Relaxed structures: Rh3Al

One point defect at a time was put into Rh3Al: Rh-on-Al antisite; Al-on-Rh antisite (12-fold site); Rh vacancy (13-fold site). The perfect cell has 32 atoms. Its lattice was held, and the atoms relaxed.

A neutral Rh-on-Al antisite in Rh3Al (P4/mbm), 32-atom cell, relaxed in r2SCAN:
{"group": "Fmmm", "cell": {"a": 8.146, "b": 14.657, "c": 14.657}, "sites": [["Al", "4a", 0, 0, 0], ["Al", "8c", 0, 0.25, 0.25], ["Al", "8h", 0, 0.248, 0.5], ["Al", "8i", 0, 0, 0.2479], ["Rh", "4b", 0, 0, 0.5], ["Rh", "16j", 0.25, 0.25, 0.1006], ["Rh", "16k", 0.25, 0.1501, 0.25], ["Rh", "16m", 0, 0.1254, 0.1239], ["Rh", "16m", 0, 0.126, 0.3737], ["Rh", "16n", 0.2462, 0, 0.3513], ["Rh", "16o", 0.2473, 0.1022, 0]]}

A neutral Rh-on-Al antisite in Rh3Al (P4/mbm), 32-atom cell, relaxed in PBEsol:
{"group": "Fmmm", "cell": {"a": 8.116, "b": 14.597, "c": 14.597}, "sites": [["Al", "4a", 0, 0, 0], ["Al", "8c", 0, 0.25, 0.25], ["Al", "8h", 0, 0.2483, 0.5], ["Al", "8i", 0, 0, 0.2478], ["Rh", "4b", 0, 0, 0.5], ["Rh", "16j", 0.25, 0.25, 0.1008], ["Rh", "16k", 0.25, 0.1499, 0.25], ["Rh", "16m", 0, 0.1253, 0.1239], ["Rh", "16m", 0, 0.1259, 0.3741], ["Rh", "16n", 0.2456, 0, 0.3518], ["Rh", "16o", 0.2477, 0.1025, 0]]}

A neutral Al-on-Rh antisite (12-fold site) in Rh3Al (P4/mbm), 32-atom cell, relaxed in r2SCAN:
{"group": "I4/m", "cell": {"a": 10.364, "c": 8.146}, "sites": [["Al", "2a", 0, 0, 0], ["Al", "8h", 0.0007, 0.2485, 0.5], ["Al", "8h", 0.0023, 0.2617, 0], ["Rh", "2b", 0, 0, 0.5], ["Rh", "4c", 0, 0.5, 0], ["Rh", "8h", 0.2486, 0.2496, 0.5], ["Rh", "16i", 0.0966, 0.151, 0.2425], ["Rh", "16i", 0.0993, 0.6512, 0.2519]]}

A neutral Al-on-Rh antisite (12-fold site) in Rh3Al (P4/mbm), 32-atom cell, relaxed in PBEsol:
{"group": "I4/m", "cell": {"a": 10.322, "c": 8.116}, "sites": [["Al", "2a", 0, 0, 0], ["Al", "8h", 0.0004, 0.2486, 0.5], ["Al", "8h", 0.0028, 0.2617, 0], ["Rh", "2b", 0, 0, 0.5], ["Rh", "4c", 0, 0.5, 0], ["Rh", "8h", 0.2486, 0.2501, 0.5], ["Rh", "16i", 0.097, 0.1509, 0.2434], ["Rh", "16i", 0.0994, 0.651, 0.2518]]}

A neutral Rh vacancy (13-fold site) in Rh3Al (P4/mbm), 32-atom cell, relaxed in r2SCAN:
{"group": "Fmm2", "cell": {"a": 8.146, "b": 14.657, "c": 14.657}, "sites": [["Al", "8b", 0.25, 0.25, 0.2475], ["Al", "8b", 0.25, 0.25, 0.4999], ["Al", "8d", 0.2386, 0, 0.2477], ["Al", "8d", 0.2489, 0, 0.9977], ["Rh", "4a", 0, 0, 0.353], ["Rh", "4a", 0, 0, 0.6539], ["Rh", "4a", 0, 0, 0.85], ["Rh", "8c", 0, 0.0994, 0.5023], ["Rh", "8c", 0, 0.0994, 0.0026], ["Rh", "8c", 0, 0.1451, 0.2496], ["Rh", "8c", 0, 0.1506, 0.7507], ["Rh", "8c", 0, 0.2495, 0.8995], ["Rh", "8c", 0, 0.2498, 0.6009], ["Rh", "16e", 0.2455, 0.1231, 0.1243], ["Rh", "16e", 0.2498, 0.1258, 0.3747]]}

A neutral Rh vacancy (13-fold site) in Rh3Al (P4/mbm), 32-atom cell, relaxed in PBEsol:
{"group": "Fmm2", "cell": {"a": 8.116, "b": 14.597, "c": 14.597}, "sites": [["Al", "8b", 0.25, 0.25, 0.2492], ["Al", "8b", 0.25, 0.25, 0.4991], ["Al", "8d", 0.2359, 0, 0.2459], ["Al", "8d", 0.249, 0, 0.9995], ["Rh", "4a", 0, 0, 0.3536], ["Rh", "4a", 0, 0, 0.6537], ["Rh", "4a", 0, 0, 0.8496], ["Rh", "8c", 0, 0.0995, 0.0029], ["Rh", "8c", 0, 0.0998, 0.5023], ["Rh", "8c", 0, 0.1449, 0.2494], ["Rh", "8c", 0, 0.1503, 0.7506], ["Rh", "8c", 0, 0.2493, 0.8991], ["Rh", "8c", 0, 0.25, 0.6008], ["Rh", "16e", 0.2465, 0.1246, 0.1242], ["Rh", "16e", 0.2498, 0.1248, 0.3746]]}
